Relaxed structures: NiZn

A uniaxial stress strained NiZn along [110]. Positive strain is tensile. The atoms and the rest of the lattice relaxed, so that the only stress is the imposed one.

NiZn (P4/mmm), -1% uniaxial strain along [110], relaxed in PBE (VASP):
{"group": "Cmmm", "cell": {"a": 3.801, "b": 3.835, "c": 3.313}, "sites": [["Ni", "2a", 0, 0, 0], ["Zn", "2c", 0, 0.5, 0.5]]}

NiZn (P4/mmm), -0.5% uniaxial strain along [110], relaxed in PBE (VASP):
{"group": "Cmmm", "cell": {"a": 3.82, "b": 3.836, "c": 3.298}, "sites": [["Ni", "2a", 0, 0, 0], ["Zn", "2c", 0, 0.5, 0.5]]}

NiZn (P4/mmm), +0.5% uniaxial strain along [110], relaxed in PBE (VASP):
{"group": "Cmmm", "cell": {"a": 3.844, "b": 3.859, "c": 3.267}, "sites": [["Ni", "2a", 0, 0, 0], ["Zn", "2c", 0, 0.5, 0.5]]}

NiZn (P4/mmm), +1% uniaxial strain along [110], relaxed in PBE (VASP):
{"group": "Cmmm", "cell": {"a": 3.849, "b": 3.878, "c": 3.25}, "sites": [["Ni", "2a", 0, 0, 0], ["Zn", "2c", 0, 0.5, 0.5]]}

NiZn (P4/mmm), +1% uniaxial strain along [110], other dimensions held, relaxed in PBE (VASP):
{"group": "Cmmm", "cell": {"a": 3.839, "b": 3.878, "c": 3.283}, "sites": [["Ni", "2a", 0, 0, 0], ["Zn", "2c", 0, 0.5, 0.5]]}
